Relaxed structures: ZrTi3Pt4Si4

One point defect at a time was put into ZrTi3Pt4Si4: Ti vacancy (site 2 of 3); Pt vacancy (site 3 of 4). The perfect cell has 24 atoms. Its lattice was held, and the atoms relaxed.

A neutral Ti vacancy (site 2 of 3) in ZrTi3Pt4Si4 (Pm), 24-atom cell, relaxed in r2SCAN:
23
Lattice="6.4329 -3.8223 0.0071 -6.4329 -3.8223 -0.0071 -0.0082 -3.8223 -7.4024" pbc="T T T"
Pt -0.991 -9.556 -6.913
Pt -0.991 -5.733 -6.926
Si 1.439 -9.556 -6.502
Si 1.456 -5.733 -6.482
Zr 3.39 -7.668 -6.118
Zr -3.043 -7.621 -6.125
Ti 0.173 -7.661 -4.962
Ti 0.173 -3.806 -4.962
Si 4.8 -5.733 -4.575
Si -1.607 -5.733 -4.469
Pt -4.167 -5.733 -4.184
Pt 2.119 -5.733 -4.134
Pt -2.282 -7.682 -3.235
Pt -2.282 -3.785 -3.235
Si 1.645 -7.633 -2.763
Si 1.645 -3.834 -2.763
Ti -0.149 -1.911 -2.427
Ti -3.378 -5.733 -1.33
Ti 3.048 -5.733 -1.302
Si -1.439 -3.858 -1.018
Si 4.994 -3.786 -1.011
Pt -5.461 -3.857 -0.5
Pt 0.972 -3.788 -0.493

A neutral Ti vacancy (site 2 of 3) in ZrTi3Pt4Si4 (Pm), 24-atom cell, relaxed in PBEsol:
23
Lattice="6.3835 -3.8056 0.007 -6.3835 -3.8056 -0.007 -0.0081 -3.8056 -7.38" pbc="T T T"
Pt -0.982 -9.514 -6.902
Pt -0.978 -5.708 -6.918
Si 1.44 -9.514 -6.476
Si 1.455 -5.708 -6.45
Zr -3.011 -7.583 -6.103
Zr 3.373 -7.639 -6.096
Ti 0.172 -7.637 -4.96
Ti 0.172 -3.78 -4.96
Si 4.761 -5.708 -4.568
Si -1.574 -5.708 -4.456
Pt -4.134 -5.708 -4.159
Pt 2.121 -5.708 -4.115
Pt -2.268 -7.646 -3.231
Pt -2.268 -3.771 -3.231
Si 1.609 -7.594 -2.754
Si 1.609 -3.822 -2.754
Ti -0.159 -1.903 -2.412
Ti -3.366 -5.708 -1.327
Ti 3.027 -5.708 -1.297
Si -1.434 -3.847 -1.019
Si 4.949 -3.765 -1.012
Pt -5.416 -3.839 -0.487
Pt 0.967 -3.772 -0.48

A neutral Pt vacancy (site 3 of 4) in ZrTi3Pt4Si4 (Pm), 24-atom cell, relaxed in r2SCAN:
23
Lattice="6.4329 -3.8223 0.0071 -6.4329 -3.8223 -0.0071 -0.0082 -3.8223 -7.4024" pbc="T T T"
Pt -0.963 -9.556 -6.919
Si 1.507 -9.556 -6.529
Si 1.388 -5.733 -6.5
Zr -3.055 -7.646 -6.098
Zr 3.378 -7.643 -6.091
Ti 0.167 -7.627 -4.987
Ti 0.167 -3.84 -4.987
Si -1.591 -5.733 -4.67
Si 4.805 -5.733 -4.554
Pt -4.231 -5.733 -4.16
Pt 2.272 -5.733 -4.157
Pt -2.271 -7.615 -3.214
Pt -2.271 -3.852 -3.214
Si 1.653 -7.627 -2.772
Si 1.653 -3.84 -2.772
Ti -0.193 -5.733 -2.384
Ti -0.176 -1.911 -2.405
Ti -3.406 -5.733 -1.337
Ti 3.124 -5.733 -1.323
Si 4.948 -3.915 -0.921
Si -1.485 -3.73 -0.928
Pt -5.501 -3.833 -0.49
Pt 0.932 -3.812 -0.483

A neutral Pt vacancy (site 3 of 4) in ZrTi3Pt4Si4 (Pm), 24-atom cell, relaxed in PBEsol:
23
Lattice="6.3835 -3.8056 0.007 -6.3835 -3.8056 -0.007 -0.0081 -3.8056 -7.38" pbc="T T T"
Pt -0.961 -9.514 -6.916
Si 1.497 -9.514 -6.499
Si 1.36 -5.708 -6.47
Zr -3.034 -7.621 -6.074
Zr 3.35 -7.601 -6.067
Ti 0.172 -7.604 -4.976
Ti 0.172 -3.813 -4.976
Si -1.567 -5.708 -4.686
Si 4.771 -5.708 -4.547
Pt -4.181 -5.708 -4.144
Pt 2.249 -5.708 -4.135
Pt -2.246 -7.578 -3.209
Pt -2.246 -3.839 -3.209
Si 1.637 -7.598 -2.762
Si 1.637 -3.819 -2.762
Ti -0.203 -5.708 -2.373
Ti -0.173 -1.903 -2.409
Ti -3.38 -5.708 -1.326
Ti 3.082 -5.708 -1.324
Si 4.909 -3.92 -0.908
Si -1.474 -3.692 -0.915
Pt -5.455 -3.814 -0.483
Pt 0.929 -3.797 -0.476
